Relaxed structures: MoO3

Sheets with different numbers of (001) layers were taken from layered MoO3, stacked as in the bulk. Each sheet stands free in vacuum, and its atoms and in-plane lattice relaxed.

MoO3 (P21/m), relaxed in rev-vdW-DF2 (VASP):
{"group": "P2_1/m", "cell": {"a": 3.902, "b": 3.703, "c": 7.257, "beta": 103.37}, "sites": [["Mo", "2e", 0.3399, 0.75, 0.2935], ["O", "2e", 0.0946, 0.25, 0.6742], ["O", "2e", 0.276, 0.75, 0.056], ["O", "2e", 0.4445, 0.25, 0.3689]]}

A sheet of MoO3 (P21/m), 1 layer, relaxed in rev-vdW-DF2 (VASP):
8
Lattice="3.6886 0 0 0 3.8761 0 0 0 19.2704" pbc="T T F"
O 0.922 2.896 6.475
Mo 0.922 3.029 8.151
O 0.922 0.909 8.394
O 2.766 2.762 8.695
O 0.922 2.784 10.576
O 2.766 0.761 10.877
Mo 2.766 2.516 11.12
O 2.766 2.649 12.795

A sheet of MoO3 (P21/m), 2 layers, relaxed in rev-vdW-DF2 (VASP):
16
Lattice="3.6933 0 0 0 3.8862 0 0 0 26.3363" pbc="T T F"
O 0.923 2.91 6.425
Mo 0.923 3.05 8.1
O 0.923 0.918 8.337
O 2.77 2.777 8.642
O 0.923 2.793 10.513
O 2.77 0.766 10.814
Mo 2.77 2.518 11.052
O 2.77 2.655 12.729
O 0.923 0.693 13.607
Mo 0.923 0.83 15.285
O 0.923 2.582 15.522
O 2.77 0.555 15.823
O 0.923 0.571 17.695
O 2.77 2.43 17.999
Mo 2.77 0.298 18.236
O 2.77 0.438 19.912
